Relaxed structures from a DFT study of interstitial Ti in CdS (F-43m)

They can include metastable forms and reference structures, such as a clean host or a free molecule. Learned potentials proposed many of the starting structures, and made any amorphous part.

A periodic cell (Cd27S27Ti, net moment 4 μB), relaxed in DD-RSH-CAM:
55
Lattice="-8.8163 0 8.8163 0 8.8163 8.8163 -8.8163 8.8163 0" pbc="T T T"
Cd -5.871 2.943 2.948
Cd -2.933 5.875 2.946
S -4.401 4.401 4.417
S -7.337 7.328 4.401
S -10.292 10.285 4.396
Cd -8.815 8.814 5.805
Cd -5.872 5.875 5.885
Cd -11.751 11.756 5.884
Cd -11.592 6.055 6.042
Cd -6.042 11.581 6.048
S -7.339 4.379 7.341
S -4.387 7.33 7.347
S -13.239 10.286 7.342
S -10.287 13.234 7.347
S -10.192 7.431 7.444
S -7.436 10.184 7.44
Cd -8.819 0.021 8.815
Cd -8.823 5.792 8.812
Cd -11.832 8.815 8.819
Cd -5.801 8.817 8.817
Cd -8.813 11.823 8.821
Cd -14.679 11.765 8.853
Cd -11.756 14.686 8.854
S -7.452 7.436 10.182
S -10.196 10.184 10.198
S -10.293 4.379 10.296
S -13.234 7.328 10.298
S -16.156 10.284 10.295
S -4.392 10.29 10.295
S -7.337 13.23 10.298
S -10.28 16.165 10.287
S -13.221 13.222 10.394
Cd -6.057 6.053 11.58
Cd -11.587 11.581 11.593
Cd -14.686 8.835 11.766
Cd -8.818 8.818 11.832
Cd -17.599 11.764 11.772
Cd -8.84 14.692 11.759
Cd -11.763 17.605 11.763
S -10.287 7.331 13.248
S -7.341 10.29 13.242
S -13.229 10.373 13.222
S -16.058 13.222 13.231
Ti -13.234 13.235 13.217
S -10.389 13.232 13.215
S -13.23 16.06 13.221
Cd -11.766 8.844 14.685
Cd -8.854 11.773 14.676
Cd -17.597 14.687 14.695
Cd -14.689 17.605 14.687
S -13.235 13.231 16.062
S -10.291 10.29 16.159
S -16.165 16.166 16.171
Cd -11.775 11.772 17.598
Cd -14.693 14.691 17.611
